Relaxed structures: Mg2TiRh4In

One point defect at a time was put into Mg2TiRh4In: Ti vacancy; Rh vacancy; In vacancy. The perfect cell has 32 atoms. Its lattice was held, and the atoms relaxed.

Mg2TiRh4In (P4/mmm), relaxed in PBEsol:
{"group": "P4/mmm", "cell": {"a": 4.347, "c": 6.275}, "sites": [["In", "1c", 0.5, 0.5, 0], ["Mg", "1a", 0, 0, 0], ["Mg", "1d", 0.5, 0.5, 0.5], ["Rh", "4i", 0, 0.5, 0.2609], ["Ti", "1b", 0, 0, 0.5]]}

Mg2TiRh4In (P4/mmm), relaxed in r2SCAN+D3(BJ):
{"group": "P4/mmm", "cell": {"a": 4.344, "c": 6.257}, "sites": [["In", "1c", 0.5, 0.5, 0], ["Mg", "1a", 0, 0, 0], ["Mg", "1d", 0.5, 0.5, 0.5], ["Rh", "4i", 0, 0.5, 0.2605], ["Ti", "1b", 0, 0, 0.5]]}

A neutral Ti vacancy in Mg2TiRh4In (P4/mmm), 32-atom cell, relaxed in r2SCAN:
{"group": "I4/mmm", "cell": {"a": 8.737, "c": 12.588}, "sites": [["In", "8f", 0.25, 0.25, 0.25], ["Mg", "4d", 0, 0.5, 0.25], ["Mg", "4e", 0, 0, 0.243], ["Mg", "8h", 0.2467, 0.2467, 0], ["Rh", "16n", 0, 0.2471, 0.381], ["Rh", "16n", 0, 0.256, 0.1191], ["Ti", "2b", 0, 0, 0.5], ["Ti", "4c", 0, 0.5, 0]]}

A neutral Ti vacancy in Mg2TiRh4In (P4/mmm), 32-atom cell, relaxed in PBEsol:
{"group": "I4/mmm", "cell": {"a": 8.695, "c": 12.55}, "sites": [["In", "8f", 0.25, 0.25, 0.25], ["Mg", "4d", 0, 0.5, 0.25], ["Mg", "4e", 0, 0, 0.243], ["Mg", "8h", 0.2468, 0.2468, 0], ["Rh", "16n", 0, 0.2471, 0.381], ["Rh", "16n", 0, 0.2556, 0.1188], ["Ti", "2b", 0, 0, 0.5], ["Ti", "4c", 0, 0.5, 0]]}

A neutral Ti vacancy in Mg2TiRh4In (P4/mmm), 32-atom cell, relaxed in r2SCAN+D3(BJ):
{"group": "I4/mmm", "cell": {"a": 8.688, "c": 12.514}, "sites": [["In", "8f", 0.25, 0.25, 0.25], ["Mg", "4d", 0, 0.5, 0.25], ["Mg", "4e", 0, 0, 0.2434], ["Mg", "8h", 0.2468, 0.2468, 0], ["Rh", "16n", 0, 0.2473, 0.3808], ["Rh", "16n", 0, 0.2546, 0.1188], ["Ti", "2b", 0, 0, 0.5], ["Ti", "4c", 0, 0.5, 0]]}

A neutral Rh vacancy in Mg2TiRh4In (P4/mmm), 32-atom cell, relaxed in r2SCAN:
{"group": "Imm2", "cell": {"a": 8.737, "b": 8.737, "c": 12.588}, "sites": [["In", "4d", 0, 0.244, 0.2535], ["In", "4d", 0, 0.2511, 0.7486], ["Mg", "4c", 0.2457, 0, 0.2519], ["Mg", "4c", 0.2491, 0.5, 0.2499], ["Mg", "4d", 0, 0.2413, 0.495], ["Mg", "4d", 0, 0.2497, 0.001], ["Rh", "2a", 0, 0, 0.1181], ["Rh", "2a", 0, 0, 0.6201], ["Rh", "2a", 0, 0, 0.8802], ["Rh", "2b", 0, 0.5, 0.1201], ["Rh", "2b", 0, 0.5, 0.3798], ["Rh", "2b", 0, 0.5, 0.6175], ["Rh", "2b", 0, 0.5, 0.8801], ["Rh", "8e", 0.2465, 0.2495, 0.8803], ["Rh", "8e", 0.25, 0.2504, 0.6196], ["Ti", "4c", 0.2446, 0.5, 0.0017], ["Ti", "4c", 0.2484, 0.5, 0.5004]]}

A neutral Rh vacancy in Mg2TiRh4In (P4/mmm), 32-atom cell, relaxed in PBEsol:
{"group": "Imm2", "cell": {"a": 8.695, "b": 8.695, "c": 12.55}, "sites": [["In", "4d", 0, 0.244, 0.2535], ["In", "4d", 0, 0.2513, 0.7485], ["Mg", "4c", 0.2447, 0, 0.2525], ["Mg", "4c", 0.2493, 0.5, 0.2499], ["Mg", "4d", 0, 0.2399, 0.4943], ["Mg", "4d", 0, 0.2497, 0.0011], ["Rh", "2a", 0, 0, 0.1178], ["Rh", "2a", 0, 0, 0.6205], ["Rh", "2a", 0, 0, 0.8803], ["Rh", "2b", 0, 0.5, 0.1202], ["Rh", "2b", 0, 0.5, 0.3799], ["Rh", "2b", 0, 0.5, 0.6172], ["Rh", "2b", 0, 0.5, 0.8801], ["Rh", "8e", 0.2461, 0.2489, 0.8803], ["Rh", "8e", 0.2499, 0.2503, 0.6195], ["Ti", "4c", 0.2442, 0.5, 0.0019], ["Ti", "4c", 0.2482, 0.5, 0.5004]]}

A neutral Rh vacancy in Mg2TiRh4In (P4/mmm), 32-atom cell, relaxed in r2SCAN+D3(BJ):
{"group": "Imm2", "cell": {"a": 8.688, "b": 8.688, "c": 12.514}, "sites": [["In", "4d", 0, 0.2433, 0.2538], ["In", "4d", 0, 0.2511, 0.7485], ["Mg", "4c", 0.2453, 0, 0.252], ["Mg", "4c", 0.2489, 0.5, 0.2498], ["Mg", "4d", 0, 0.2411, 0.4949], ["Mg", "4d", 0, 0.25, 0.0011], ["Rh", "2a", 0, 0, 0.1181], ["Rh", "2a", 0, 0, 0.6201], ["Rh", "2a", 0, 0, 0.88], ["Rh", "2b", 0, 0.5, 0.1205], ["Rh", "2b", 0, 0.5, 0.3796], ["Rh", "2b", 0, 0.5, 0.6177], ["Rh", "2b", 0, 0.5, 0.8798], ["Rh", "8e", 0.2466, 0.2497, 0.8802], ["Rh", "8e", 0.25, 0.2495, 0.1198], ["Ti", "4c", 0.2454, 0.5, 0.0013], ["Ti", "4c", 0.2483, 0.5, 0.5004]]}

A neutral In vacancy in Mg2TiRh4In (P4/mmm), 32-atom cell, relaxed in r2SCAN:
{"group": "I4/mmm", "cell": {"a": 8.737, "c": 12.588}, "sites": [["In", "2a", 0, 0, 0], ["In", "4c", 0, 0.5, 0], ["Mg", "4d", 0, 0.5, 0.25], ["Mg", "4e", 0, 0, 0.2524], ["Mg", "8h", 0.2435, 0.2435, 0.5], ["Rh", "16n", 0, 0.248, 0.3692], ["Rh", "16n", 0, 0.2491, 0.1295], ["Ti", "8f", 0.25, 0.25, 0.25]]}

A neutral In vacancy in Mg2TiRh4In (P4/mmm), 32-atom cell, relaxed in PBEsol:
{"group": "I4/mmm", "cell": {"a": 8.695, "c": 12.55}, "sites": [["In", "2a", 0, 0, 0], ["In", "4c", 0, 0.5, 0], ["Mg", "4d", 0, 0.5, 0.25], ["Mg", "4e", 0, 0, 0.2521], ["Mg", "8h", 0.2436, 0.2436, 0.5], ["Rh", "16n", 0, 0.2478, 0.3692], ["Rh", "16n", 0, 0.2492, 0.1296], ["Ti", "8f", 0.25, 0.25, 0.25]]}

A neutral In vacancy in Mg2TiRh4In (P4/mmm), 32-atom cell, relaxed in r2SCAN+D3(BJ):
{"group": "I4/mmm", "cell": {"a": 8.688, "c": 12.514}, "sites": [["In", "2b", 0, 0, 0.5], ["In", "4c", 0, 0.5, 0], ["Mg", "4d", 0, 0.5, 0.25], ["Mg", "4e", 0, 0, 0.2477], ["Mg", "8h", 0.2439, 0.2439, 0], ["Rh", "16n", 0, 0.2472, 0.1301], ["Rh", "16n", 0, 0.2492, 0.3706], ["Ti", "8f", 0.25, 0.25, 0.25]]}
